Ge4PbC3 (P3m1)

Ge4PbC3 was derived from Ge4SnC3 (P3m1; itself made from Ge by substitution) by replacing Sn by Pb.

The geometry is from PBE (VASP, 520 eV cutoff) under symmetry constraints. Values from the machine-learned potential PET-OMAD-S follow a separate relaxation.

Computing times, on virtual CPUs of a shared server
Method | k-points | One run
PBE (VASP) | 12×12×3 | 5.3 min on 1 CPU
r2SCAN (VASP) | 12×12×3 | 10 min on 1 CPU
PET-OMAD-S | n/a | under 1 s on 1 CPU
One run is the wall time to compute the 8-atom cell from scratch, at fixed geometry with those k-points, plus any analysis of its bands, orbitals and charges, which differs between methods.

The density of states is a broadened average over interpolated bands, and can be 20% or more from the value at the Fermi level itself. The formation energy's elemental references include diamond-cubic C.

data_Ge4PbC3
_symmetry_space_group_name_H-M 'P3m1'
_symmetry_Int_Tables_number 156
_cell_length_a 3.563
_cell_length_b 3.563
_cell_length_c 12.251
_cell_angle_alpha 90
_cell_angle_beta 90
_cell_angle_gamma 120
loop_
_atom_site_label
_atom_site_fract_x
_atom_site_fract_y
_atom_site_fract_z
C1 0 0 0.7051
C2 0 0 0.1941
C3 0 0 0.0637
Ge1 0.3333 0.6667 0.01
Ge2 0 0 0.5468
Ge3 0.3333 0.6667 0.4499
Ge4 0.3333 0.6667 0.2477
Pb1 0.3333 0.6667 0.7828

At 0 K, PET-OMAD-S finds no imaginary vibration in a supercell of 32 atoms. In PBE it is unstable against its elements.

Method | Formation energy (eV/atom) | Volume per atom (Å³) | Bulk modulus (GPa) | Density of states at E_F (states/eV per atom)
PBE | 0.826 | 16.84 | n/a | 0.21
PET-OMAD-S | 0.799 | 16.12 | 96 | n/a

It has no band gap in PBE, and the states at the Fermi level are mainly C p, Ge p and Ge s.